Relaxed structures: BaTiO3

One point defect at a time was put into BaTiO3: O vacancy (next to 1 Ti); Ti vacancy; Ba vacancy. The perfect cell has 30 atoms. Its lattice was held, and the atoms relaxed.

A neutral O vacancy (next to 1 Ti) in BaTiO3 (P4mm), 30-atom cell, spin-polarized, relaxed in PBEsol (Quantum ESPRESSO):
29
Lattice="-4.0613 -5.6038 0 -4.0613 5.6038 0 0 2.8019 -8.4057" pbc="T T T"
Ba -5.793 5.581 -8.405
O -3.724 -1.424 -7.032
O -3.817 1.424 -7.032
O -3.815 4.18 -7.031
O -3.723 7.027 -7.031
O -5.82 -0.024 -5.623
Ti -3.74 0 -5.604
O -1.758 0.024 -5.624
Ba -5.789 2.802 -5.57
Ba -1.727 2.802 -5.553
Ti -3.736 5.604 -5.605
O -3.771 -1.4 -4.204
O -7.822 1.401 -4.203
O -3.781 1.401 -4.203
O -3.771 4.202 -4.202
Ba -1.727 0 -2.853
Ti -3.736 -2.802 -2.801
Ba -5.789 0 -2.836
O -5.82 2.826 -2.782
Ti -3.74 2.802 -2.802
O -1.758 2.778 -2.782
O -3.723 -4.225 -1.375
O -3.815 -1.378 -1.375
O -3.817 1.378 -1.374
O -3.724 4.225 -1.374
Ba -5.793 -2.779 -0.001
Ti -7.965 0 0
Ti -3.633 0 0
O -1.738 0 0

A neutral Ti vacancy in BaTiO3 (P4mm), 30-atom cell, spin-polarized, relaxed in PBEsol (Quantum ESPRESSO):
29
Lattice="-4.0613 -5.6038 0 -4.0613 5.6038 0 0 2.8019 -8.4057" pbc="T T T"
Ba -5.787 5.6 -8.405
O -3.778 1.422 -6.979
O -3.775 4.188 -6.971
O -3.796 -1.233 -6.896
O -3.8 6.857 -6.89
Ba -5.863 2.803 -5.707
Ba -1.643 2.808 -5.71
Ti -3.703 0.009 -5.561
Ti -3.71 5.598 -5.603
O -5.85 0.001 -5.541
O -1.771 0.004 -5.535
O -3.804 -1.356 -4.206
O -7.845 1.401 -4.203
O -3.823 1.401 -4.203
O -3.804 4.157 -4.2
O -5.85 2.8 -2.865
O -1.771 2.797 -2.871
Ti -3.71 -2.796 -2.802
Ti -3.703 2.793 -2.844
Ba -5.863 -0.001 -2.699
Ba -1.643 -0.006 -2.696
O -3.8 -4.055 -1.516
O -3.796 4.035 -1.51
O -3.775 -1.386 -1.435
O -3.778 1.38 -1.426
Ba -5.787 -2.799 -0.001
O -5.621 0 0
Ti -3.763 0 0
O -1.918 0 0

A neutral Ba vacancy in BaTiO3 (P4mm), 30-atom cell, spin-polarized, relaxed in PBEsol (Quantum ESPRESSO):
{"group": "C2", "cell": {"a": 11.208, "b": 8.123, "c": 8.86, "beta": 108.43}, "sites": [["Ba", "2a", 0, 0.9601, 0], ["Ba", "4c", 0.1652, 0.4598, 0.6694], ["Ba", "4c", 0.1683, 0.9598, 0.6658], ["O", "2b", 0, 0.2191, 0.5], ["O", "2b", 0, 0.717, 0.5], ["O", "4c", 0.0832, 0.9769, 0.3327], ["O", "4c", 0.0843, 0.214, 0.8308], ["O", "4c", 0.0846, 0.7218, 0.8303], ["O", "4c", 0.0846, 0.4718, 0.3377], ["O", "4c", 0.1689, 0.7214, 0.1693], ["O", "4c", 0.1692, 0.2141, 0.1691], ["O", "4c", 0.2463, 0.9756, 0.9998], ["O", "4c", 0.2484, 0.7181, 0.4982], ["Ti", "4c", 0.0803, 0.2058, 0.3241], ["Ti", "4c", 0.0825, 0.6958, 0.3269], ["Ti", "4c", 0.2471, 0.6976, 0.9992]]}
